Relaxed structures: BaCuO2

In BaCuO2, every Cu atom was replaced by Mn or Co. Each began in the structure of BaCuO2, and the atoms and the lattice relaxed within its symmetry.

BaCuO2 (Cmcm), relaxed in r2SCAN+rVV10:
{"group": "Cmcm", "cell": {"a": 3.93, "b": 16.439, "c": 4.019}, "sites": [["Ba", "4c", 0, 0.164, 0.75], ["Cu", "4c", 0, 0.4389, 0.75], ["O", "4c", 0, 0.3248, 0.75], ["O", "4c", 0, 0.4479, 0.25]]}

BaCuO2 (Cmcm), relaxed in HSE06:
{"group": "Cmcm", "cell": {"a": 3.95, "b": 16.448, "c": 4.058}, "sites": [["Ba", "4c", 0, 0.1641, 0.75], ["Cu", "4c", 0, 0.439, 0.75], ["O", "4c", 0, 0.325, 0.75], ["O", "4c", 0, 0.4476, 0.25]]}

BaMnO2 (Cmcm), spin-polarized, unstable to distortion according to a learned potential, relaxed in r2SCAN:
{"group": "Cmcm", "cell": {"a": 3.979, "b": 16.902, "c": 4.017}, "sites": [["Ba", "4c", 0, 0.166, 0.75], ["Mn", "4c", 0, 0.4385, 0.75], ["O", "4c", 0, 0.3261, 0.75], ["O", "4c", 0, 0.4465, 0.25]]}

BaMnO2 (Cmcm), spin-polarized, unstable to distortion according to a learned potential, relaxed in PBEsol:
{"group": "Cmcm", "cell": {"a": 3.946, "b": 16.708, "c": 3.967}, "sites": [["Ba", "4c", 0, 0.1655, 0.75], ["Mn", "4c", 0, 0.4379, 0.75], ["O", "4c", 0, 0.3257, 0.75], ["O", "4c", 0, 0.4466, 0.25]]}

BaMnO2 (Cmcm), spin-polarized, unstable to distortion according to a learned potential, relaxed in HSE06:
{"group": "Cmcm", "cell": {"a": 3.946, "b": 16.901, "c": 4.076}, "sites": [["Ba", "4c", 0, 0.1666, 0.75], ["Mn", "4c", 0, 0.439, 0.75], ["O", "4c", 0, 0.3259, 0.75], ["O", "4c", 0, 0.4461, 0.25]]}

BaCoO2 (Cmcm), spin-polarized, relaxed in r2SCAN (doubtful: two programs disagree under PBEsol):
{"group": "Cmcm", "cell": {"a": 4.095, "b": 16.288, "c": 3.885}, "sites": [["Ba", "4c", 0, 0.1613, 0.25], ["Co", "4c", 0, 0.4372, 0.25], ["O", "4c", 0, 0.3245, 0.25], ["O", "4c", 0, 0.4501, 0.75]]}

BaCoO2 (Cmcm), spin-polarized, relaxed in PBEsol (doubtful: two programs disagree under PBEsol):
{"group": "Cmcm", "cell": {"a": 4.097, "b": 16.243, "c": 3.744}, "sites": [["Ba", "4c", 0, 0.1623, 0.25], ["Co", "4c", 0, 0.4358, 0.25], ["O", "4c", 0, 0.3229, 0.25], ["O", "4c", 0, 0.4514, 0.75]]}

BaCoO2 (Cmcm), spin-polarized, relaxed in r2SCAN+rVV10:
{"group": "Cmcm", "cell": {"a": 4.061, "b": 16.254, "c": 3.871}, "sites": [["Ba", "4c", 0, 0.1615, 0.25], ["Co", "4c", 0, 0.4371, 0.25], ["O", "4c", 0, 0.3244, 0.25], ["O", "4c", 0, 0.4501, 0.75]]}

BaCoO2 (Cmcm), spin-polarized, relaxed in HSE06:
{"group": "Cmcm", "cell": {"a": 4.054, "b": 16.342, "c": 3.897}, "sites": [["Ba", "4c", 0, 0.1623, 0.25], ["Co", "4c", 0, 0.438, 0.25], ["O", "4c", 0, 0.325, 0.25], ["O", "4c", 0, 0.4491, 0.75]]}

BaMnO2 (Cmcm), held on the lattice of BaCuO2, spin-polarized, relaxed in r2SCAN:
{"group": "Cmcm", "cell": {"a": 3.966, "b": 16.461, "c": 4.036}, "sites": [["Ba", "4c", 0, 0.1659, 0.75], ["Mn", "4c", 0, 0.438, 0.75], ["O", "4c", 0, 0.3241, 0.75], ["O", "4c", 0, 0.4454, 0.25]]}

BaMnO2 (Cmcm), held on the lattice of BaCuO2, spin-polarized, relaxed in PBEsol:
{"group": "Cmcm", "cell": {"a": 3.929, "b": 16.315, "c": 4.014}, "sites": [["Ba", "4c", 0, 0.1653, 0.75], ["Mn", "4c", 0, 0.4379, 0.75], ["O", "4c", 0, 0.3242, 0.75], ["O", "4c", 0, 0.4454, 0.25]]}

BaMnO2 (Cmcm), held on the lattice of BaCuO2, spin-polarized, relaxed in HSE06:
{"group": "Cmcm", "cell": {"a": 3.949, "b": 16.448, "c": 4.058}, "sites": [["Ba", "4c", 0, 0.1665, 0.75], ["Mn", "4c", 0, 0.4382, 0.75], ["O", "4c", 0, 0.3237, 0.75], ["O", "4c", 0, 0.445, 0.25]]}
